Cs2CoSe2O6 (C2/m)

The starting structure is that of K2MnSe2O6 (R-3m), with Mn replaced by Co, and K replaced by Cs.

VASP relaxed the atoms and the lattice in PBE+U, with PBE PAW potentials (O, Co, Se, Cs_sv), a 520 eV cutoff, Gaussian smearing of 0.05 eV, U = 3.32 eV on Co d and 4×3×3 k-points along the computed cell's own vectors. r2SCAN was run once at that geometry, with no U, from the same starting spins. The spins are collinear and spin–orbit coupling is left out, so no moment has an orbital part. An atom's moment is the part within a sphere round it, so the atoms' moments needn't add up to the cell's. In a test, such moments on V to Ni lay typically 0.2 to 0.4 μB from measured ordered moments. In a test, a search of spin orders like the one below ended with antiparallel spins for three in four known antiferromagnets, and with parallel ones for seven in eight ferromagnets.

Computing times, on virtual CPUs of a shared Intel Xeon server
Method | k-points | Work | Runs | Total CPU time
PBE+U (VASP) | 4×3×3 | 1 cell of 22 atoms, relaxed | 8 | 4.8 h
r2SCAN (VASP) | 4×3×3 | 1 cell of 22 atoms, fixed geometry | 1 | 88 min
A total includes any relaxation, mostly from another method's geometry, and further runs for band edges, spin states, other properties or references, whose cells and meshes can differ.

The relaxed crystal lies within 0.1 Å of the higher symmetry R-3m. In a test of crystals so near a higher symmetry, about one in twenty had stopped over 1 meV per atom short of its minimum. The PBE+U formation energy is against the pure elements, each relaxed by the same method but with no U on Co. It includes the fitted corrections of Wang et al. (2021) that the Materials Project uses: −0.687 eV for each O and −1.638 eV for each Co. In a test on known compounds, such values lay typically 0.05 eV per atom from measured enthalpies, and over 0.18 in one case of ten. It doesn't show whether the crystal is stable against other compounds.

The crystal is monoclinic (C2/m). Its 22-atom cell in extended XYZ format, in Å:
22
Lattice="-5.6714 0 0 0 -3.288 7.188 0 6.6254 7.2107" pbc="T T T"
O -4.306 2.498 5.837
O 0 4.862 5.804
O -1.365 2.498 5.837
O -4.201 5.796 8.573
O -1.47 5.796 8.573
O -2.836 3.432 8.606
O -1.47 -2.459 5.825
O -2.836 -0.094 5.792
O -4.201 -2.459 5.825
O -1.365 0.84 8.562
O -4.306 0.84 8.562
O 0 -1.525 8.595
Co 0 0 0
Co -2.836 1.669 7.199
Se 0 3.303 6.558
Se -2.836 4.991 7.852
Se -2.836 -1.653 6.547
Se 0 0.034 7.84
Cs -2.836 1.67 11.575
Cs 0 3.336 10.023
Cs 0 0.001 4.376
Cs -2.836 1.668 2.824

Spin moments in μB, in the same order of atoms:
PBE+U: −0.03 0.02 −0.03 0.03 0.03 −0.02 0.03 −0.02 0.03 −0.03 −0.03 0.02 2.75 −2.75 0.00 0.00 0.00 0.00 0.00 0.00 0.00 0.00
r2SCAN: −0.04 0.02 −0.04 0.04 0.04 −0.02 0.04 −0.02 0.04 −0.04 −0.04 0.02 2.71 −2.71 0.00 0.00 0.00 0.00 0.00 0.00 0.00 0.00

Property | Method and value
Net spin moment of the 22-atom cell | PBE+U gives 0.00 μB, r2SCAN gives 0.00 μB
Formation energy | PBE+U gives −1.585 eV/atom
Volume | PBE+U gives 18.39 Å³ per atom

In PBE+U the state given has antiparallel spins that cancel, and a gap at the computed k-points. Its spins started with sizes of 4 μB on Co. The cell was doubled to hold this order. The crystal was first relaxed from a start with parallel spins, and two other patterns of signs were then tried at that geometry. The lower lay 6 meV per atom of Co below the first state, so it was relaxed in its turn and is the one given. The first had parallel spins, with a net moment of 6.00 μB for this cell. So small a difference leaves the true order open. The relaxation kept the symmetry of the atoms and their starting spins. Any distortions of under 0.02 Å were then averaged out. The crystal started in the space group R-3m and ended in C2/m. That change may belong to this one state at 0 K, and need not be seen in a sample.